Relaxed structures: MnCo2Ge

Biaxial strain was applied to MnCo2Ge in the (001) plane. Positive strain is tensile. The atoms and the rest of the lattice relaxed, so that the only stress is the imposed one.

MnCo2Ge (Fm-3m), spin-polarized, relaxed in r2SCAN (VASP):
{"group": "Fm-3m", "cell": {"a": 5.686}, "sites": [["Co", "8c", 0.25, 0.25, 0.25], ["Ge", "4b", 0, 0, 0.5], ["Mn", "4a", 0, 0, 0]]}

MnCo2Ge (Fm-3m), spin-polarized, relaxed in BLYP (Quantum ESPRESSO):
{"group": "Fm-3m", "cell": {"a": 5.821}, "sites": [["Co", "8c", 0.25, 0.25, 0.25], ["Ge", "4b", 0, 0, 0.5], ["Mn", "4a", 0, 0, 0]]}

MnCo2Ge (Fm-3m), -1.6% biaxial strain in the (001) plane, spin-polarized, relaxed in r2SCAN (VASP):
{"group": "I4/mmm", "cell": {"a": 3.957, "c": 5.793}, "sites": [["Co", "4d", 0, 0.5, 0.25], ["Ge", "2b", 0, 0, 0.5], ["Mn", "2a", 0, 0, 0]]}

MnCo2Ge (Fm-3m), -1.6% biaxial strain in the (001) plane, spin-polarized, relaxed in PBEsol (VASP):
{"group": "I4/mmm", "cell": {"a": 3.933, "c": 5.769}, "sites": [["Co", "4d", 0, 0.5, 0.25], ["Ge", "2b", 0, 0, 0.5], ["Mn", "2a", 0, 0, 0]]}

MnCo2Ge (Fm-3m), -1.6% biaxial strain in the (001) plane, spin-polarized, relaxed in BLYP (Quantum ESPRESSO):
{"group": "I4/mmm", "cell": {"a": 4.05, "c": 5.942}, "sites": [["Co", "4d", 0, 0.5, 0.25], ["Ge", "2b", 0, 0, 0.5], ["Mn", "2a", 0, 0, 0]]}

MnCo2Ge (Fm-3m), -0.8% biaxial strain in the (001) plane, spin-polarized, relaxed in r2SCAN (VASP):
{"group": "I4/mmm", "cell": {"a": 3.989, "c": 5.737}, "sites": [["Co", "4d", 0, 0.5, 0.25], ["Ge", "2b", 0, 0, 0.5], ["Mn", "2a", 0, 0, 0]]}

MnCo2Ge (Fm-3m), -0.8% biaxial strain in the (001) plane, spin-polarized, relaxed in PBEsol (VASP):
{"group": "I4/mmm", "cell": {"a": 3.965, "c": 5.708}, "sites": [["Co", "4d", 0, 0.5, 0.25], ["Ge", "2b", 0, 0, 0.5], ["Mn", "2a", 0, 0, 0]]}

MnCo2Ge (Fm-3m), -0.8% biaxial strain in the (001) plane, spin-polarized, relaxed in BLYP (Quantum ESPRESSO):
{"group": "I4/mmm", "cell": {"a": 4.083, "c": 5.88}, "sites": [["Co", "4d", 0, 0.5, 0.25], ["Ge", "2b", 0, 0, 0.5], ["Mn", "2a", 0, 0, 0]]}

MnCo2Ge (Fm-3m), +0.8% biaxial strain in the (001) plane, spin-polarized, relaxed in r2SCAN (VASP):
{"group": "I4/mmm", "cell": {"a": 4.053, "c": 5.639}, "sites": [["Co", "4d", 0, 0.5, 0.25], ["Ge", "2b", 0, 0, 0.5], ["Mn", "2a", 0, 0, 0]]}

MnCo2Ge (Fm-3m), +0.8% biaxial strain in the (001) plane, spin-polarized, relaxed in PBEsol (VASP):
{"group": "I4/mmm", "cell": {"a": 4.029, "c": 5.6}, "sites": [["Co", "4d", 0, 0.5, 0.25], ["Ge", "2b", 0, 0, 0.5], ["Mn", "2a", 0, 0, 0]]}

MnCo2Ge (Fm-3m), +0.8% biaxial strain in the (001) plane, spin-polarized, relaxed in BLYP (Quantum ESPRESSO):
{"group": "I4/mmm", "cell": {"a": 4.149, "c": 5.765}, "sites": [["Co", "4d", 0, 0.5, 0.25], ["Ge", "2b", 0, 0, 0.5], ["Mn", "2a", 0, 0, 0]]}

MnCo2Ge (Fm-3m), +1.6% biaxial strain in the (001) plane, spin-polarized, relaxed in r2SCAN (VASP):
{"group": "I4/mmm", "cell": {"a": 4.085, "c": 5.592}, "sites": [["Co", "4d", 0, 0.5, 0.25], ["Ge", "2b", 0, 0, 0.5], ["Mn", "2a", 0, 0, 0]]}

MnCo2Ge (Fm-3m), +1.6% biaxial strain in the (001) plane, spin-polarized, relaxed in PBEsol (VASP):
{"group": "I4/mmm", "cell": {"a": 4.061, "c": 5.55}, "sites": [["Co", "4d", 0, 0.5, 0.25], ["Ge", "2b", 0, 0, 0.5], ["Mn", "2a", 0, 0, 0]]}

MnCo2Ge (Fm-3m), +1.6% biaxial strain in the (001) plane, spin-polarized, relaxed in BLYP (Quantum ESPRESSO):
{"group": "I4/mmm", "cell": {"a": 4.182, "c": 5.711}, "sites": [["Co", "4d", 0, 0.5, 0.25], ["Ge", "2b", 0, 0, 0.5], ["Mn", "2a", 0, 0, 0]]}

MnCo2Ge (Fm-3m), +1.6% biaxial strain in the (001) plane, other dimensions held, spin-polarized, relaxed in r2SCAN (VASP):
{"group": "I4/mmm", "cell": {"a": 4.085, "c": 5.686}, "sites": [["Co", "4d", 0, 0.5, 0.25], ["Ge", "2b", 0, 0, 0.5], ["Mn", "2a", 0, 0, 0]]}

MnCo2Ge (Fm-3m), +1.6% biaxial strain in the (001) plane, other dimensions held, spin-polarized, relaxed in PBEsol (VASP):
{"group": "I4/mmm", "cell": {"a": 4.061, "c": 5.653}, "sites": [["Co", "4d", 0, 0.5, 0.25], ["Ge", "2b", 0, 0, 0.5], ["Mn", "2a", 0, 0, 0]]}

MnCo2Ge (Fm-3m), +1.6% biaxial strain in the (001) plane, other dimensions held, spin-polarized, relaxed in BLYP (Quantum ESPRESSO):
{"group": "I4/mmm", "cell": {"a": 4.182, "c": 5.821}, "sites": [["Co", "4d", 0, 0.5, 0.25], ["Ge", "2b", 0, 0, 0.5], ["Mn", "2a", 0, 0, 0]]}
